Relaxed structures: Ni6SiSe2

Films of Ni6SiSe2 with (100) faces were cut to different thicknesses. Each has the bulk's composition, and bare surfaces. Indices refer to the conventional cell of the ordered crystal (I4mm). The in-plane lattice was held at the bulk's, and all atoms relaxed.

Ni6SiSe2 (I4mm), relaxed in PBEsol (VASP):
{"group": "I4mm", "cell": {"a": 3.534, "c": 18.124}, "sites": [["Ni", "2a", 0, 0, 0.199], ["Ni", "2a", 0, 0, 0.4984], ["Ni", "4b", 0, 0.5, 0.0915], ["Ni", "4b", 0, 0.5, 0.4059], ["Se", "2a", 0, 0, 0.3239], ["Se", "2a", 0, 0, 0.6822], ["Si", "2a", 0, 0, 0.0001]]}

The (100) surface of Ni6SiSe2 (I4mm), 3.5 Å film, relaxed in PBEsol (VASP):
18
Lattice="18.123 0 0 0 3.5341 0 0 0 14.767" pbc="T T F"
Se 3.052 1.767 5.72
Ni 1.515 0 5.84
Ni 17.935 1.767 5.969
Ni 7.966 0 6.617
Ni 16.242 0 6.608
Ni 3.653 0 7.054
Si 9.233 1.767 7.11
Se 14.908 1.767 7.067
Ni 10.646 0 7.172
Ni 1.585 1.767 7.595
Si 0.171 0 7.657
Se 5.846 0 7.7
Ni 12.715 1.767 7.713
Ni 7.18 1.767 8.159
Ni 17.027 1.767 8.15
Ni 8.874 0 8.798
Ni 10.576 1.767 8.927
Se 12.114 0 9.047

The (100) surface of Ni6SiSe2 (I4mm), 5.3 Å film, relaxed in PBEsol (VASP):
27
Lattice="18.123 0 0 0 3.5341 0 0 0 16.534" pbc="T T F"
Se 14.981 1.767 6.167
Ni 7.727 0 6.499
Ni 10.672 0 6.456
Se 3.088 1.767 6.492
Ni 1.56 0 6.624
Ni 16.329 0 6.555
Si 9.172 1.767 6.552
Ni 17.951 1.767 6.717
Ni 12.791 1.767 6.805
Ni 3.591 0 8.267
Se 5.985 0 8.267
Ni 9.189 0 8.267
Se 12.416 0 8.267
Si 17.938 0 8.267
Ni 1.604 1.767 8.267
Ni 7.437 1.767 8.267
Ni 10.802 1.767 8.267
Ni 16.066 1.767 8.267
Ni 12.791 1.767 9.729
Ni 17.951 1.767 9.817
Ni 1.56 0 9.91
Ni 7.727 0 10.035
Ni 16.329 0 9.979
Se 3.088 1.767 10.042
Si 9.172 1.767 9.982
Ni 10.672 0 10.078
Se 14.981 1.767 10.367

The (100) surface of Ni6SiSe2 (I4mm), 7.1 Å film, relaxed in PBEsol (VASP):
36
Lattice="18.123 0 0 0 3.5341 0 0 0 18.301" pbc="T T F"
Se 2.927 1.767 5.915
Ni 1.447 0 6.39
Se 14.815 1.767 6.351
Ni 8.022 0 6.575
Ni 16.177 0 6.65
Ni 17.885 1.767 6.702
Ni 10.728 0 6.871
Si 9.356 1.767 6.851
Ni 12.637 1.767 6.989
Ni 3.694 0 7.364
Se 5.969 0 7.78
Ni 1.869 1.767 7.997
Si 17.961 0 8.136
Ni 7.389 1.767 8.215
Ni 16.069 1.767 8.374
Se 12.475 0 8.502
Ni 9.111 0 8.694
Ni 10.828 1.767 8.665
Ni 1.766 0 9.636
Ni 0.05 1.767 9.607
Se 3.414 1.767 9.799
Ni 7.008 0 9.927
Ni 16.45 0 10.086
Si 8.9 1.767 10.165
Ni 10.93 0 10.304
Se 15.031 1.767 10.521
Ni 12.756 1.767 10.937
Ni 3.575 0 11.312
Ni 1.667 1.767 11.43
Si 0.294 0 11.45
Ni 8.823 0 11.599
Ni 7.116 1.767 11.651
Ni 17.084 1.767 11.727
Se 5.754 0 11.95
Ni 10.508 1.767 11.911
Se 11.988 0 12.386
